Relaxed structures: PbFCl

In PbFCl, every Cl atom was replaced by Br or I. Each began in the structure of PbFCl, and the atoms and the lattice relaxed within its symmetry.

PbFCl (P4/nmm), relaxed in LAK (VASP):
{"group": "P4/nmm", "origin": 2, "cell": {"a": 4.148, "c": 7.252}, "sites": [["Cl", "2c", 0.25, 0.25, 0.35], ["F", "2a", 0.25, 0.75, 0], ["Pb", "2c", 0.25, 0.25, 0.7978]]}

PbFCl (P4/nmm), relaxed in LDA (SIESTA):
{"group": "P4/nmm", "origin": 2, "cell": {"a": 4.049, "c": 7.067}, "sites": [["Cl", "2c", 0.25, 0.25, 0.3537], ["F", "2a", 0.25, 0.75, 0], ["Pb", "2c", 0.25, 0.25, 0.7914]]}

PbFBr (P4/nmm), relaxed in r2SCAN (VASP) (doubtful):
{"group": "P4/nmm", "origin": 2, "cell": {"a": 4.181, "c": 7.707}, "sites": [["Br", "2c", 0.25, 0.25, 0.3474], ["F", "2a", 0.25, 0.75, 0], ["Pb", "2c", 0.25, 0.25, 0.8103]]}

PbFBr (P4/nmm), relaxed in LDA (SIESTA):
{"group": "P4/nmm", "origin": 2, "cell": {"a": 4.141, "c": 7.349}, "sites": [["Br", "2c", 0.25, 0.25, 0.3547], ["F", "2a", 0.25, 0.75, 0], ["Pb", "2c", 0.25, 0.25, 0.8039]]}

PbFI (P4/nmm), relaxed in LAK (VASP):
{"group": "P4/nmm", "origin": 2, "cell": {"a": 4.271, "c": 9.327}, "sites": [["F", "2a", 0.25, 0.75, 0], ["I", "2c", 0.25, 0.25, 0.3282], ["Pb", "2c", 0.25, 0.25, 0.8474]]}

PbFI (P4/nmm), relaxed in LDA (SIESTA) (doubtful: it relaxed to a cell whose proportions differ from the given one's by over 8%):
{"group": "P4/nmm", "origin": 2, "cell": {"a": 4.189, "c": 8.435}, "sites": [["F", "2a", 0.25, 0.75, 0], ["I", "2c", 0.25, 0.25, 0.3452], ["Pb", "2c", 0.25, 0.25, 0.8318]]}

PbFBr (P4/nmm), held on the lattice of PbFCl, relaxed in r2SCAN (VASP):
{"group": "P4/nmm", "origin": 2, "cell": {"a": 4.107, "c": 7.251}, "sites": [["Br", "2c", 0.25, 0.25, 0.3542], ["F", "2a", 0.25, 0.75, 0], ["Pb", "2c", 0.25, 0.25, 0.8017]]}

PbFBr (P4/nmm), held on the lattice of PbFCl, relaxed in LDA (SIESTA):
{"group": "P4/nmm", "origin": 2, "cell": {"a": 4.049, "c": 7.066}, "sites": [["Br", "2c", 0.25, 0.25, 0.3567], ["F", "2a", 0.25, 0.75, 0], ["Pb", "2c", 0.25, 0.25, 0.7989]]}
